Relaxed structures: PbSnSeTe

The amount of S in PbSnSeTe was varied, by putting it in place of one Te atom (next to 2 Pb and 4 Sn) in cells of 64, 32 and 16 atoms. In each cell the atoms and the lattice relaxed.

PbSnSeTe (P2/m), relaxed in LDA (GPAW):
{"group": "P2/m", "cell": {"a": 7.497, "b": 4.332, "c": 7.505, "beta": 109.47}, "sites": [["Pb", "2m", 0.2323, 0, 0.2442], ["Se", "1b", 0, 0.5, 0], ["Se", "1c", 0, 0, 0.5], ["Sn", "2n", 0.2341, 0.5, 0.7443], ["Te", "1d", 0.5, 0, 0], ["Te", "1h", 0.5, 0.5, 0.5]]}

PbSnSeTe (P2/m), relaxed in vdW-DF3-opt1 (Quantum ESPRESSO):
{"group": "P2/m", "cell": {"a": 7.623, "b": 4.403, "c": 7.626, "beta": 109.46}, "sites": [["Pb", "2m", 0.2322, 0, 0.2443], ["Se", "1b", 0, 0.5, 0], ["Se", "1c", 0, 0, 0.5], ["Sn", "2n", 0.2345, 0.5, 0.7444], ["Te", "1d", 0.5, 0, 0], ["Te", "1h", 0.5, 0.5, 0.5]]}

PbSnSeTe (P2/m), relaxed in r2SCAN+rVV10+SOC (our DFT code):
{"group": "P2/m", "cell": {"a": 7.614, "b": 4.408, "c": 7.635, "beta": 109.51}, "sites": [["Pb", "2m", 0.2327, 0, 0.2443], ["Se", "1b", 0, 0.5, 0], ["Se", "1c", 0, 0, 0.5], ["Sn", "2n", 0.2342, 0.5, 0.7445], ["Te", "1d", 0.5, 0, 0], ["Te", "1h", 0.5, 0.5, 0.5]]}

PbSnSeTe (P2/m), relaxed in HSE06 (our DFT code):
{"group": "P2/m", "cell": {"a": 7.67, "b": 4.423, "c": 7.711, "beta": 109.38}, "sites": [["Pb", "2m", 0.2322, 0, 0.2445], ["Se", "1b", 0, 0.5, 0], ["Se", "1c", 0, 0, 0.5], ["Sn", "2n", 0.2359, 0.5, 0.7447], ["Te", "1d", 0.5, 0, 0], ["Te", "1h", 0.5, 0.5, 0.5]]}

PbSnSeTe (P2/m), relaxed in B3LYP (our DFT code):
{"group": "P2/m", "cell": {"a": 7.85, "b": 4.532, "c": 7.85, "beta": 109.46}, "sites": [["Pb", "2m", 0.2447, 0, 0.2328], ["Se", "1b", 0, 0.5, 0], ["Se", "1d", 0.5, 0, 0], ["Sn", "2n", 0.2553, 0.5, 0.7633], ["Te", "1c", 0, 0, 0.5], ["Te", "1h", 0.5, 0.5, 0.5]]}

S substituting for Te (next to 2 Pb and 4 Sn) in PbSnSeTe (P2/m), 6.25% S, relaxed in r2SCAN (our DFT code):
{"group": "C2/m", "cell": {"a": 17.764, "b": 17.786, "c": 15.347, "beta": 125.31}, "sites": [["Pb", "4i", 0.1163, 0, 0.2405], ["Pb", "4i", 0.1199, 0.5, 0.7554], ["Pb", "4i", 0.1211, 0, 0.7548], ["Pb", "4i", 0.124, 0.5, 0.2582], ["Pb", "8j", 0.1217, 0.2495, 0.7579], ["Pb", "8j", 0.1244, 0.2497, 0.2576], ["S", "2a", 0, 0, 0], ["Se", "4e", 0.25, 0.25, 0], ["Se", "4f", 0.25, 0.25, 0.5], ["Se", "4i", 0.2405, 0, 0.492], ["Se", "4i", 0.2406, 0, 0.9994], ["Se", "8j", 0.0058, 0.1249, 0.2574], ["Se", "8j", 0.0071, 0.3748, 0.2598], ["Sn", "8j", 0.1224, 0.3716, 0.4918], ["Sn", "8j", 0.1271, 0.1164, 0.0003], ["Sn", "8j", 0.1277, 0.121, 0.4888], ["Sn", "8j", 0.1278, 0.3707, 0.0017], ["Te", "2b", 0, 0.5, 0], ["Te", "2c", 0, 0, 0.5], ["Te", "2d", 0, 0.5, 0.5], ["Te", "4g", 0, 0.2537, 0], ["Te", "4h", 0, 0.2521, 0.5], ["Te", "8j", 0.2491, 0.1244, 0.2449], ["Te", "8j", 0.2499, 0.3749, 0.2458]]}

S substituting for Te (next to 2 Pb and 4 Sn) in PbSnSeTe (P2/m), 6.25% S, relaxed in PBEsol (our DFT code):
{"group": "C2/m", "cell": {"a": 17.498, "b": 17.512, "c": 15.106, "beta": 125.39}, "sites": [["Pb", "4i", 0.1254, 0, 0.2414], ["Pb", "4i", 0.1336, 0.5, 0.7558], ["Pb", "4i", 0.1341, 0, 0.7559], ["Pb", "4i", 0.1345, 0.5, 0.2578], ["Pb", "8j", 0.1337, 0.2502, 0.2561], ["Pb", "8j", 0.135, 0.2504, 0.7572], ["S", "2a", 0, 0, 0], ["Se", "4e", 0.25, 0.25, 0], ["Se", "4f", 0.25, 0.25, 0.5], ["Se", "4i", 0.2472, 0, 0.4927], ["Se", "4i", 0.2497, 0, 0.9999], ["Se", "8j", 0.2489, 0.1245, 0.2488], ["Se", "8j", 0.2497, 0.375, 0.2496], ["Sn", "8j", 0.1266, 0.1197, 0.0047], ["Sn", "8j", 0.1321, 0.1252, 0.5041], ["Sn", "8j", 0.1335, 0.3747, 0.0048], ["Sn", "8j", 0.134, 0.3758, 0.5063], ["Te", "2b", 0, 0.5, 0], ["Te", "2c", 0, 0, 0.5], ["Te", "2d", 0, 0.5, 0.5], ["Te", "4g", 0, 0.2498, 0], ["Te", "4h", 0, 0.2497, 0.5], ["Te", "8j", 0.0002, 0.1252, 0.7499], ["Te", "8j", 0.0004, 0.375, 0.2507]]}

S substituting for Te (next to 2 Pb and 4 Sn) in PbSnSeTe (P2/m), 6.25% S, relaxed in HSE06 (our DFT code):
{"group": "C2/m", "cell": {"a": 17.785, "b": 17.873, "c": 15.38, "beta": 125.18}, "sites": [["Pb", "4i", 0.1197, 0, 0.2474], ["Pb", "4i", 0.1199, 0.5, 0.7536], ["Pb", "4i", 0.1206, 0, 0.7538], ["Pb", "4i", 0.1231, 0.5, 0.2556], ["Pb", "8j", 0.1225, 0.2495, 0.7582], ["Pb", "8j", 0.125, 0.2504, 0.2589], ["S", "2a", 0, 0, 0], ["Se", "4e", 0.25, 0.25, 0], ["Se", "4f", 0.25, 0.25, 0.5], ["Se", "4i", 0.2357, 0, 0.9993], ["Se", "4i", 0.2394, 0, 0.4904], ["Se", "8j", 0.0063, 0.125, 0.2585], ["Se", "8j", 0.0077, 0.375, 0.2605], ["Sn", "8j", 0.121, 0.3704, 0.4916], ["Sn", "8j", 0.1259, 0.115, 0.0011], ["Sn", "8j", 0.1273, 0.37, 0.0014], ["Sn", "8j", 0.128, 0.1199, 0.4882], ["Te", "2b", 0, 0.5, 0], ["Te", "2c", 0, 0, 0.5], ["Te", "2d", 0, 0.5, 0.5], ["Te", "4g", 0, 0.2558, 0], ["Te", "4h", 0, 0.2523, 0.5], ["Te", "8j", 0.2489, 0.1243, 0.2444], ["Te", "8j", 0.2492, 0.3749, 0.2443]]}

S substituting for Te (next to 2 Pb and 4 Sn) in PbSnSeTe (P2/m), 6.25% S, relaxed in B3LYP (our DFT code):
{"group": "C2/m", "cell": {"a": 18.228, "b": 18.258, "c": 15.78, "beta": 125.27}, "sites": [["Pb", "4i", 0.1262, 0, 0.2428], ["Pb", "4i", 0.1289, 0, 0.7518], ["Pb", "4i", 0.1294, 0.5, 0.7544], ["Pb", "4i", 0.1377, 0.5, 0.2562], ["Pb", "8j", 0.1341, 0.2521, 0.7607], ["Pb", "8j", 0.138, 0.2495, 0.2611], ["S", "2a", 0, 0, 0], ["Se", "4e", 0.25, 0.25, 0], ["Se", "4f", 0.25, 0.25, 0.5], ["Se", "4i", 0.2338, 0, 0.0006], ["Se", "4i", 0.2446, 0.5, 0.511], ["Se", "8j", 0.2459, 0.1243, 0.7337], ["Se", "8j", 0.2478, 0.3735, 0.7377], ["Sn", "8j", 0.1221, 0.368, 0.9948], ["Sn", "8j", 0.1244, 0.113, 0.9959], ["Sn", "8j", 0.1293, 0.1312, 0.5117], ["Sn", "8j", 0.143, 0.3822, 0.5159], ["Te", "2b", 0, 0.5, 0], ["Te", "2c", 0, 0, 0.5], ["Te", "2d", 0, 0.5, 0.5], ["Te", "4g", 0, 0.2575, 0], ["Te", "4h", 0, 0.2442, 0.5], ["Te", "8j", 0.0067, 0.1237, 0.7599], ["Te", "8j", 0.0091, 0.375, 0.7598]]}

S substituting for Te (next to 2 Pb and 4 Sn) in PbSnSeTe (P2/m), 12.5% S, relaxed in r2SCAN (our DFT code):
{"group": "C2/m", "cell": {"a": 17.644, "b": 8.819, "c": 12.523, "beta": 90.02}, "sites": [["Pb", "4i", 0.0052, 0, 0.2375], ["Pb", "4i", 0.0052, 0.5, 0.2583], ["Pb", "4i", 0.2425, 0.5, 0.2435], ["Pb", "4i", 0.2446, 0, 0.2429], ["S", "2a", 0, 0, 0], ["Se", "2c", 0, 0, 0.5], ["Se", "2d", 0, 0.5, 0.5], ["Se", "4i", 0.2421, 0.5, 0.0009], ["Se", "8j", 0.1242, 0.2491, 0.2506], ["Sn", "8j", 0.1191, 0.245, 0.4938], ["Sn", "8j", 0.126, 0.2434, 0.0027], ["Te", "2b", 0, 0.5, 0], ["Te", "4i", 0.2499, 0.5, 0.5008], ["Te", "8j", 0.1253, 0.249, 0.7508]]}

S substituting for Te (next to 2 Pb and 4 Sn) in PbSnSeTe (P2/m), 12.5% S, relaxed in PBEsol (our DFT code):
{"group": "C2/m", "cell": {"a": 17.395, "b": 8.712, "c": 12.369, "beta": 90.06}, "sites": [["Pb", "4i", 0.0052, 0, 0.2409], ["Pb", "4i", 0.0054, 0.5, 0.257], ["Pb", "4i", 0.2428, 0.5, 0.2432], ["Pb", "4i", 0.2446, 0, 0.2428], ["S", "2a", 0, 0, 0], ["Se", "2c", 0, 0, 0.5], ["Se", "2d", 0, 0.5, 0.5], ["Se", "4i", 0.2436, 0.5, 0.0005], ["Se", "8j", 0.1244, 0.249, 0.2494], ["Sn", "8j", 0.1191, 0.2466, 0.494], ["Sn", "8j", 0.1257, 0.2393, 0.0038], ["Te", "2b", 0, 0.5, 0], ["Te", "4i", 0.2497, 0.5, 0.5005], ["Te", "8j", 0.1253, 0.2493, 0.7496]]}

S substituting for Te (next to 2 Pb and 4 Sn) in PbSnSeTe (P2/m), 12.5% S, relaxed in HSE06 (our DFT code):
{"group": "C2/m", "cell": {"a": 17.754, "b": 8.787, "c": 12.548, "beta": 90.08}, "sites": [["Pb", "4i", 0.0046, 0, 0.233], ["Pb", "4i", 0.0047, 0.5, 0.2615], ["Pb", "4i", 0.2417, 0.5, 0.2454], ["Pb", "4i", 0.2445, 0, 0.2443], ["S", "2a", 0, 0, 0], ["Se", "2c", 0, 0, 0.5], ["Se", "2d", 0, 0.5, 0.5], ["Se", "4i", 0.2377, 0.5, 0.0016], ["Se", "8j", 0.1236, 0.2499, 0.2528], ["Sn", "8j", 0.1189, 0.2432, 0.4925], ["Sn", "8j", 0.1263, 0.2482, 0.0011], ["Te", "2b", 0, 0.5, 0], ["Te", "4i", 0.2499, 0, 0.4983], ["Te", "8j", 0.1259, 0.2495, 0.7529]]}

S substituting for Te (next to 2 Pb and 4 Sn) in PbSnSeTe (P2/m), 12.5% S, relaxed in B3LYP (our DFT code):
{"group": "C2/m", "cell": {"a": 18.115, "b": 9.037, "c": 12.924, "beta": 90.4}, "sites": [["Pb", "4i", 0.0051, 0.5, 0.2635], ["Pb", "4i", 0.0055, 0, 0.2222], ["Pb", "4i", 0.2435, 0.5, 0.2426], ["Pb", "4i", 0.2464, 0, 0.2462], ["S", "2a", 0, 0, 0], ["Se", "2c", 0, 0, 0.5], ["Se", "2d", 0, 0.5, 0.5], ["Se", "4i", 0.2382, 0.5, 0.0025], ["Se", "8j", 0.1275, 0.2496, 0.2326], ["Sn", "8j", 0.1178, 0.2383, 0.5065], ["Sn", "8j", 0.1274, 0.2562, 0.0125], ["Te", "2b", 0, 0.5, 0], ["Te", "4i", 0.2481, 0, 0.4991], ["Te", "8j", 0.1221, 0.249, 0.7419]]}

S substituting for Te (next to 2 Pb and 4 Sn) in PbSnSeTe (P2/m), 25% S, relaxed in r2SCAN (our DFT code):
16
Lattice="-7.604 4.3991 -0.0135 -7.604 -4.3991 -0.0135 5.0718 0 7.1916" pbc="T T T"
Se -7.604 -2.2 -0.013
S -11.406 0 -0.02
Te -3.802 0 -0.007
Se -7.604 2.2 -0.013
Pb -13.941 0 1.651
Pb -6.461 0 1.744
Sn -10.078 -2.137 1.764
Sn -10.078 2.137 1.764
Te -5.068 -2.2 3.582
Se -8.87 0 3.576
Se -1.266 0 3.589
Te -5.068 2.2 3.582
Sn -7.662 -2.137 5.388
Pb -11.279 0 5.407
Sn -7.662 2.137 5.388
Pb -3.8 0 5.501

S substituting for Te (next to 2 Pb and 4 Sn) in PbSnSeTe (P2/m), 25% S, relaxed in PBEsol (our DFT code):
16
Lattice="-7.5087 4.3426 -0.0133 -7.5087 -4.3426 -0.0133 5.0082 0 7.0975" pbc="T T T"
Se -7.509 -2.171 -0.013
S -11.263 0 -0.02
Te -3.754 0 -0.007
Se -7.509 2.171 -0.013
Pb -13.779 0 1.637
Sn -9.951 -2.097 1.732
Pb -6.38 0 1.72
Sn -9.951 2.097 1.732
Te -5.005 -2.171 3.535
Se -8.759 0 3.529
Se -1.25 0 3.542
Te -5.005 2.171 3.535
Sn -7.567 -2.097 5.326
Pb -11.138 0 5.338
Sn -7.567 2.097 5.326
Pb -3.739 0 5.42

S substituting for Te (next to 2 Pb and 4 Sn) in PbSnSeTe (P2/m), 25% S, relaxed in LDA (GPAW):
16
Lattice="-7.4244 4.2933 -0.0132 -7.4244 -4.2933 -0.0132 4.9521 0 7.0178" pbc="T T T"
Se -7.424 -2.147 -0.013
S -11.137 0 -0.02
Te -3.712 0 -0.007
Se -7.424 2.147 -0.013
Pb -13.623 0 1.619
Sn -9.839 -2.074 1.712
Pb -6.307 0 1.7
Sn -9.839 2.074 1.712
Te -4.948 -2.147 3.496
Se -8.661 0 3.489
Se -1.236 0 3.502
Te -4.948 2.147 3.496
Sn -7.483 -2.074 5.266
Pb -11.015 0 5.278
Sn -7.483 2.074 5.266
Pb -3.698 0 5.359

S substituting for Te (next to 2 Pb and 4 Sn) in PbSnSeTe (P2/m), 25% S, relaxed in vdW-DF3-opt1 (Quantum ESPRESSO):
16
Lattice="-7.5459 4.3638 -0.0136 -7.5459 -4.3638 -0.0136 5.0332 0 7.1327" pbc="T T T"
Se -7.546 -2.182 -0.014
S -11.319 0 -0.02
Te -3.773 0 -0.007
Se -7.546 2.182 -0.014
Pb -13.844 0 1.643
Sn -10.001 -2.111 1.742
Pb -6.41 0 1.729
Sn -10.001 2.111 1.742
Se -8.802 0 3.546
Te -5.029 -2.182 3.553
Se -1.256 0 3.56
Te -5.029 2.182 3.553
Sn -7.604 -2.111 5.35
Sn -7.604 2.111 5.35
Pb -11.194 0 5.363
Pb -3.761 0 5.449

S substituting for Te (next to 2 Pb and 4 Sn) in PbSnSeTe (P2/m), 25% S, relaxed in r2SCAN+rVV10+SOC (our DFT code):
16
Lattice="-7.5463 4.3653 -0.01 -7.5463 -4.3653 -0.01 5.0301 0 7.1333" pbc="T T T"
Se -7.546 -2.183 -0.01
S -11.319 0 -0.015
Te -3.773 0 -0.005
Se -7.546 2.183 -0.01
Sn -10 -2.11 1.746
Pb -13.849 0 1.656
Pb -6.408 0 1.732
Sn -10 2.11 1.746
Te -5.031 -2.183 3.557
Se -8.804 0 3.552
Se -1.258 0 3.562
Te -5.031 2.183 3.557
Sn -7.609 -2.11 5.357
Pb -11.201 0 5.371
Pb -3.76 0 5.447
Sn -7.609 2.11 5.357

S substituting for Te (next to 2 Pb and 4 Sn) in PbSnSeTe (P2/m), 25% S, relaxed in HSE06 (our DFT code):
16
Lattice="-7.585 4.3989 -0.0051 -7.585 -4.3989 -0.0051 5.0513 0 7.1614" pbc="T T T"
Se -7.585 -2.199 -0.005
S -11.378 0 -0.008
Te -3.793 0 -0.003
Se -7.585 2.199 -0.005
Pb -13.908 0 1.663
Pb -6.444 0 1.745
Sn -10.055 -2.136 1.767
Sn -10.055 2.136 1.767
Te -5.059 -2.199 3.576
Se -8.852 0 3.573
Se -1.267 0 3.578
Te -5.059 2.199 3.576
Sn -7.649 -2.136 5.378
Pb -11.26 0 5.401
Sn -7.649 2.136 5.378
Pb -3.795 0 5.483

S substituting for Te (next to 2 Pb and 4 Sn) in PbSnSeTe (P2/m), 25% S, relaxed in B3LYP (our DFT code):
16
Lattice="-7.7607 4.4979 -0.0089 -7.7607 -4.4979 -0.0089 5.1717 0 7.3232" pbc="T T T"
Se -7.761 -2.249 -0.009
S -11.641 0 -0.013
Te -3.88 0 -0.004
Se -7.761 2.249 -0.009
Pb -14.212 0 1.684
Sn -10.286 -2.198 1.811
Pb -6.591 0 1.783
Sn -10.286 2.198 1.811
Se -9.055 0 3.648
Te -5.175 -2.249 3.653
Se -1.295 0 3.657
Te -5.175 2.249 3.653
Sn -7.824 -2.198 5.485
Pb -11.52 0 5.514
Sn -7.824 2.198 5.485
Pb -3.899 0 5.612
